Relaxed structures: SnGe2SiO8

In SnGe2SiO8, every Sn atom was replaced by Zr, Hf or W. Each began in the structure of SnGe2SiO8, and the atoms and the lattice relaxed within its symmetry.

SnGe2SiO8 (Cmm2), relaxed in LDA:
{"group": "Cmm2", "cell": {"a": 6.179, "b": 6.289, "c": 5.811}, "sites": [["Ge", "2a", 0, 0, 0.0047], ["Ge", "2b", 0, 0.5, 0.7567], ["O", "4d", 0.2003, 0, 0.7665], ["O", "4d", 0.2105, 0, 0.2341], ["O", "4e", 0, 0.3091, 0.0114], ["O", "4e", 0, 0.3217, 0.4877], ["Si", "2b", 0, 0.5, 0.243], ["Sn", "2a", 0, 0, 0.496]]}

ZrGe2SiO8 (Cmm2), relaxed in LDA:
{"group": "Cmm2", "cell": {"a": 6.201, "b": 6.358, "c": 5.844}, "sites": [["Ge", "2a", 0, 0, 0.0054], ["Ge", "2b", 0, 0.5, 0.7578], ["O", "4d", 0.2016, 0, 0.7701], ["O", "4d", 0.2131, 0, 0.2329], ["O", "4e", 0, 0.3078, 0.0112], ["O", "4e", 0, 0.3227, 0.4857], ["Si", "2b", 0, 0.5, 0.2417], ["Zr", "2a", 0, 0, 0.4953]]}

HfGe2SiO8 (Cmm2), relaxed in LDA:
{"group": "Cmm2", "cell": {"a": 6.201, "b": 6.338, "c": 5.824}, "sites": [["Ge", "2a", 0, 0, 0.0052], ["Ge", "2b", 0, 0.5, 0.7571], ["Hf", "2a", 0, 0, 0.4952], ["O", "4d", 0.2013, 0, 0.7683], ["O", "4d", 0.2128, 0, 0.2345], ["O", "4e", 0, 0.3078, 0.0112], ["O", "4e", 0, 0.3217, 0.486], ["Si", "2b", 0, 0.5, 0.2425]]}

WGe2SiO8 (Cmm2), relaxed in LDA:
{"group": "Cmm2", "cell": {"a": 6.123, "b": 6.211, "c": 5.928}, "sites": [["Ge", "2a", 0, 0, 0.0083], ["Ge", "2b", 0, 0.5, 0.7626], ["O", "4d", 0.1961, 0, 0.7557], ["O", "4d", 0.2081, 0, 0.2434], ["O", "4e", 0, 0.3101, 0.0157], ["O", "4e", 0, 0.3113, 0.4793], ["Si", "2b", 0, 0.5, 0.2432], ["W", "2a", 0, 0, 0.4977]]}
